Relaxed structures: In7GaAs8

In In7GaAs8, every Ga atom was replaced by B or Al. Each began in the structure of In7GaAs8, and the atoms and the lattice relaxed within its symmetry.

In7GaAs8 (Pmm2), relaxed in PBEsol (VASP):
{"group": "Pmm2", "cell": {"a": 4.269, "b": 8.554, "c": 12.064}, "sites": [["As", "1c", 0.5, 0, 0.2501], ["As", "1c", 0.5, 0, 0.755], ["As", "1d", 0.5, 0.5, 0.2362], ["As", "1d", 0.5, 0.5, 0.7499], ["As", "2g", 0, 0.2506, 0.4979], ["As", "2g", 0, 0.2612, 0.0073], ["Ga", "1b", 0, 0.5, 0.1243], ["In", "1a", 0, 0, 0.1248], ["In", "1a", 0, 0, 0.6258], ["In", "1b", 0, 0.5, 0.6239], ["In", "2h", 0.5, 0.2541, 0.8794], ["In", "2h", 0.5, 0.2549, 0.3704]]}

In7GaAs8 (Pmm2), relaxed in MS2 (VASP):
{"group": "Pmm2", "cell": {"a": 4.273, "b": 8.564, "c": 12.07}, "sites": [["As", "1c", 0.5, 0, 0.2505], ["As", "1c", 0.5, 0, 0.7542], ["As", "1d", 0.5, 0.5, 0.2353], ["As", "1d", 0.5, 0.5, 0.7511], ["As", "2g", 0, 0.2515, 0.4977], ["As", "2g", 0, 0.261, 0.0076], ["Ga", "1b", 0, 0.5, 0.1239], ["In", "1a", 0, 0, 0.1254], ["In", "1a", 0, 0, 0.6248], ["In", "1b", 0, 0.5, 0.625], ["In", "2h", 0.5, 0.2527, 0.8798], ["In", "2h", 0.5, 0.2556, 0.3698]]}

In7GaAs8 (Pmm2), relaxed in PBE (SIESTA):
{"group": "Pmm2", "cell": {"a": 4.361, "b": 8.734, "c": 12.321}, "sites": [["As", "1c", 0.5, 0, 0.2501], ["As", "1c", 0.5, 0, 0.7546], ["As", "1d", 0.5, 0.5, 0.2369], ["As", "1d", 0.5, 0.5, 0.7499], ["As", "2g", 0, 0.2508, 0.498], ["As", "2g", 0, 0.2607, 0.0069], ["Ga", "1b", 0, 0.5, 0.1242], ["In", "1a", 0, 0, 0.125], ["In", "1a", 0, 0, 0.6257], ["In", "1b", 0, 0.5, 0.6242], ["In", "2h", 0.5, 0.254, 0.8792], ["In", "2h", 0.5, 0.2546, 0.3706]]}

In7BAs8 (Pmm2), unstable to distortion according to a learned potential, relaxed in MS2 (VASP):
{"group": "Pmm2", "cell": {"a": 4.192, "b": 8.396, "c": 11.918}, "sites": [["As", "1c", 0.5, 0, 0.2494], ["As", "1c", 0.5, 0, 0.7692], ["As", "1d", 0.5, 0.5, 0.2124], ["As", "1d", 0.5, 0.5, 0.7462], ["As", "2g", 0, 0.248, 0.4936], ["As", "2g", 0, 0.2886, 0.0215], ["B", "1b", 0, 0.5, 0.1177], ["In", "1a", 0, 0, 0.1243], ["In", "1a", 0, 0, 0.6317], ["In", "1b", 0, 0.5, 0.6185], ["In", "2h", 0.5, 0.2643, 0.3614], ["In", "2h", 0.5, 0.2671, 0.8887]]}

In7BAs8 (Pmm2), unstable to distortion according to a learned potential, relaxed in PBE (SIESTA):
{"group": "Pmm2", "cell": {"a": 4.28, "b": 8.574, "c": 12.148}, "sites": [["As", "1c", 0.5, 0, 0.2504], ["As", "1c", 0.5, 0, 0.7672], ["As", "1d", 0.5, 0.5, 0.2124], ["As", "1d", 0.5, 0.5, 0.7477], ["As", "2g", 0, 0.2497, 0.4939], ["As", "2g", 0, 0.2879, 0.0213], ["B", "1b", 0, 0.5, 0.1166], ["In", "1a", 0, 0, 0.1251], ["In", "1a", 0, 0, 0.6299], ["In", "1b", 0, 0.5, 0.6203], ["In", "2h", 0.5, 0.2649, 0.3619], ["In", "2h", 0.5, 0.2651, 0.8882]]}

In7AlAs8 (Pmm2), relaxed in PBEsol (VASP):
{"group": "Pmm2", "cell": {"a": 4.27, "b": 8.553, "c": 12.061}, "sites": [["Al", "1b", 0, 0.5, 0.1246], ["As", "1c", 0.5, 0, 0.2501], ["As", "1c", 0.5, 0, 0.7547], ["As", "1d", 0.5, 0.5, 0.2355], ["As", "1d", 0.5, 0.5, 0.7502], ["As", "2g", 0, 0.2507, 0.4979], ["As", "2g", 0, 0.2612, 0.0075], ["In", "1a", 0, 0, 0.1247], ["In", "1a", 0, 0, 0.6256], ["In", "1b", 0, 0.5, 0.6242], ["In", "2h", 0.5, 0.2537, 0.8795], ["In", "2h", 0.5, 0.2551, 0.3703]]}

In7AlAs8 (Pmm2), relaxed in MS2 (VASP):
{"group": "Pmm2", "cell": {"a": 4.27, "b": 8.552, "c": 12.067}, "sites": [["Al", "1b", 0, 0.5, 0.1238], ["As", "1c", 0.5, 0, 0.2508], ["As", "1c", 0.5, 0, 0.7538], ["As", "1d", 0.5, 0.5, 0.2342], ["As", "1d", 0.5, 0.5, 0.7515], ["As", "2g", 0, 0.2519, 0.4976], ["As", "2g", 0, 0.2609, 0.0078], ["In", "1a", 0, 0, 0.1257], ["In", "1a", 0, 0, 0.6244], ["In", "1b", 0, 0.5, 0.6256], ["In", "2h", 0.5, 0.252, 0.88], ["In", "2h", 0.5, 0.2562, 0.3698]]}

In7AlAs8 (Pmm2), relaxed in PBE (SIESTA):
{"group": "Pmm2", "cell": {"a": 4.355, "b": 8.723, "c": 12.311}, "sites": [["Al", "1b", 0, 0.5, 0.1244], ["As", "1c", 0.5, 0, 0.2501], ["As", "1c", 0.5, 0, 0.755], ["As", "1d", 0.5, 0.5, 0.2346], ["As", "1d", 0.5, 0.5, 0.7502], ["As", "2g", 0, 0.251, 0.4977], ["As", "2g", 0, 0.2621, 0.008], ["In", "1a", 0, 0, 0.1248], ["In", "1a", 0, 0, 0.6256], ["In", "1b", 0, 0.5, 0.6242], ["In", "2h", 0.5, 0.254, 0.8798], ["In", "2h", 0.5, 0.2554, 0.37]]}
